Relaxed structures: PbO

Biaxial strain was applied to PbO in the (100) plane. Positive strain is tensile. The atoms and the rest of the lattice relaxed, so that the only stress is the imposed one.

PbO (Pbcm), relaxed in optB86b-vdW (VASP):
{"group": "Pbcm", "cell": {"a": 5.899, "b": 5.491, "c": 4.783}, "sites": [["O", "4d", 0.1398, 0.5872, 0.25], ["Pb", "4d", 0.2322, 0.5086, 0.75]]}

PbO (Pbcm), -1% biaxial strain in the (100) plane, relaxed in r2SCAN+rVV10 (our DFT code):
{"group": "Pbcm", "cell": {"a": 5.963, "b": 5.454, "c": 4.659}, "sites": [["O", "4d", 0.1319, 0.5919, 0.25], ["Pb", "4d", 0.2303, 0.5083, 0.75]]}

PbO (Pbcm), -1% biaxial strain in the (100) plane, relaxed in rVV10 (our DFT code):
{"group": "Pbcm", "cell": {"a": 5.963, "b": 5.51, "c": 4.803}, "sites": [["O", "4d", 0.1409, 0.5853, 0.25], ["Pb", "4d", 0.2328, 0.5071, 0.75]]}

PbO (Pbcm), -1% biaxial strain in the (100) plane, relaxed in LDA (CP2K):
{"group": "Pbcm", "cell": {"a": 5.829, "b": 5.374, "c": 4.581}, "sites": [["O", "4d", 0.1343, 0.5921, 0.25], ["Pb", "4d", 0.2321, 0.508, 0.75]]}

PbO (Pbcm), -0.5% biaxial strain in the (100) plane, relaxed in r2SCAN+rVV10 (our DFT code):
{"group": "Pbcm", "cell": {"a": 5.947, "b": 5.481, "c": 4.683}, "sites": [["O", "4d", 0.1324, 0.5925, 0.25], ["Pb", "4d", 0.23, 0.5096, 0.75]]}

PbO (Pbcm), -0.5% biaxial strain in the (100) plane, relaxed in rVV10 (our DFT code):
{"group": "Pbcm", "cell": {"a": 5.944, "b": 5.537, "c": 4.827}, "sites": [["O", "4d", 0.1416, 0.5858, 0.25], ["Pb", "4d", 0.2326, 0.5085, 0.75]]}

PbO (Pbcm), -0.5% biaxial strain in the (100) plane, relaxed in LDA (CP2K):
{"group": "Pbcm", "cell": {"a": 5.812, "b": 5.401, "c": 4.604}, "sites": [["O", "4d", 0.135, 0.5926, 0.25], ["Pb", "4d", 0.2319, 0.5093, 0.75]]}

PbO (Pbcm), +0.5% biaxial strain in the (100) plane, relaxed in r2SCAN+rVV10 (our DFT code):
{"group": "Pbcm", "cell": {"a": 5.915, "b": 5.536, "c": 4.73}, "sites": [["O", "4d", 0.1334, 0.5934, 0.25], ["Pb", "4d", 0.2296, 0.5123, 0.75]]}

PbO (Pbcm), +0.5% biaxial strain in the (100) plane, relaxed in rVV10 (our DFT code):
{"group": "Pbcm", "cell": {"a": 5.894, "b": 5.593, "c": 4.876}, "sites": [["O", "4d", 0.1434, 0.5871, 0.25], ["Pb", "4d", 0.2326, 0.5109, 0.75]]}

PbO (Pbcm), +0.5% biaxial strain in the (100) plane, relaxed in LDA (CP2K):
{"group": "Pbcm", "cell": {"a": 5.78, "b": 5.455, "c": 4.651}, "sites": [["O", "4d", 0.1361, 0.5936, 0.25], ["Pb", "4d", 0.2314, 0.5119, 0.75]]}

PbO (Pbcm), +1% biaxial strain in the (100) plane, relaxed in r2SCAN+rVV10 (our DFT code):
{"group": "Pbcm", "cell": {"a": 5.899, "b": 5.564, "c": 4.753}, "sites": [["O", "4d", 0.1338, 0.5939, 0.25], ["Pb", "4d", 0.2294, 0.5137, 0.75]]}

PbO (Pbcm), +1% biaxial strain in the (100) plane, relaxed in rVV10 (our DFT code):
{"group": "Pbcm", "cell": {"a": 5.871, "b": 5.621, "c": 4.9}, "sites": [["O", "4d", 0.1442, 0.5875, 0.25], ["Pb", "4d", 0.2326, 0.5124, 0.75]]}

PbO (Pbcm), +1% biaxial strain in the (100) plane, relaxed in optB86b-vdW (VASP):
{"group": "Pbcm", "cell": {"a": 5.863, "b": 5.544, "c": 4.831}, "sites": [["O", "4d", 0.1412, 0.5882, 0.25], ["Pb", "4d", 0.2319, 0.5112, 0.75]]}

PbO (Pbcm), +1% biaxial strain in the (100) plane, relaxed in LDA (CP2K):
{"group": "Pbcm", "cell": {"a": 5.761, "b": 5.482, "c": 4.674}, "sites": [["O", "4d", 0.1366, 0.5941, 0.25], ["Pb", "4d", 0.2313, 0.5132, 0.75]]}

PbO (Pbcm), +1% biaxial strain in the (100) plane, other dimensions held, relaxed in r2SCAN+rVV10 (our DFT code):
{"group": "Pbcm", "cell": {"a": 5.93, "b": 5.564, "c": 4.753}, "sites": [["O", "4d", 0.133, 0.5938, 0.25], ["Pb", "4d", 0.2283, 0.5138, 0.75]]}

PbO (Pbcm), +1% biaxial strain in the (100) plane, other dimensions held, relaxed in rVV10 (our DFT code):
{"group": "Pbcm", "cell": {"a": 5.917, "b": 5.621, "c": 4.9}, "sites": [["O", "4d", 0.1428, 0.5874, 0.25], ["Pb", "4d", 0.2311, 0.5126, 0.75]]}

PbO (Pbcm), +1% biaxial strain in the (100) plane, other dimensions held, relaxed in LDA (CP2K):
{"group": "Pbcm", "cell": {"a": 5.795, "b": 5.482, "c": 4.674}, "sites": [["O", "4d", 0.1357, 0.594, 0.25], ["Pb", "4d", 0.2301, 0.5134, 0.75]]}
